Relaxed structures: HfSiC2

In HfSiC2, every Hf atom was replaced by Ti or Zr. Each began in the structure of HfSiC2, and the atoms and the lattice relaxed within its symmetry.

ZrSiC2 (Cm), unstable to distortion according to a learned potential, relaxed in PBEsol (GPAW):
{"group": "Cm", "cell": {"a": 5.724, "b": 3.305, "c": 22.326, "beta": 95.04}, "sites": [["C", "2a", 0.0494, 0.5, 0.654], ["C", "2a", 0.0908, 0, 0.2691], ["C", "2a", 0.2195, 0.5, 0.1584], ["C", "2a", 0.2645, 0, 0.7953], ["C", "2a", 0.3402, 0, 0.017], ["C", "2a", 0.3458, 0.5, 0.5466], ["C", "2a", 0.4688, 0.5, 0.9059], ["C", "2a", 0.474, 0, 0.409], ["Si", "2a", 0.249, 0.5, 0.2441], ["Si", "2a", 0.2934, 0, 0.8804], ["Si", "2a", 0.3745, 0.5, 0.6299], ["Si", "2a", 0.4983, 0.5, 0.9925], ["Zr", "2a", 0.084, 0.5, 0.755], ["Zr", "2a", 0.1271, 0, 0.3704], ["Zr", "2a", 0.3725, 0, 0.118], ["Zr", "2a", 0.4994, 0, 0.5075]]}

TiSiC2 (Cm), held on the lattice of HfSiC2, relaxed in PBEsol (GPAW):
{"group": "Cm", "cell": {"a": 5.724, "b": 3.305, "c": 22.173, "beta": 95.07}, "sites": [["C", "2a", 0.0514, 0.5, 0.654], ["C", "2a", 0.0922, 0, 0.2755], ["C", "2a", 0.2193, 0.5, 0.1576], ["C", "2a", 0.2623, 0, 0.788], ["C", "2a", 0.3418, 0, 0.0237], ["C", "2a", 0.3459, 0.5, 0.5389], ["C", "2a", 0.4685, 0.5, 0.9056], ["C", "2a", 0.4695, 0, 0.4078], ["Si", "2a", 0.2495, 0.5, 0.2477], ["Si", "2a", 0.2922, 0, 0.8774], ["Si", "2a", 0.3755, 0.5, 0.6267], ["Si", "2a", 0.4991, 0.5, 0.9964], ["Ti", "2a", 0.0011, 0.5, 0.5046], ["Ti", "2a", 0.0838, 0.5, 0.7528], ["Ti", "2a", 0.1248, 0, 0.3741], ["Ti", "2a", 0.374, 0, 0.1222]]}
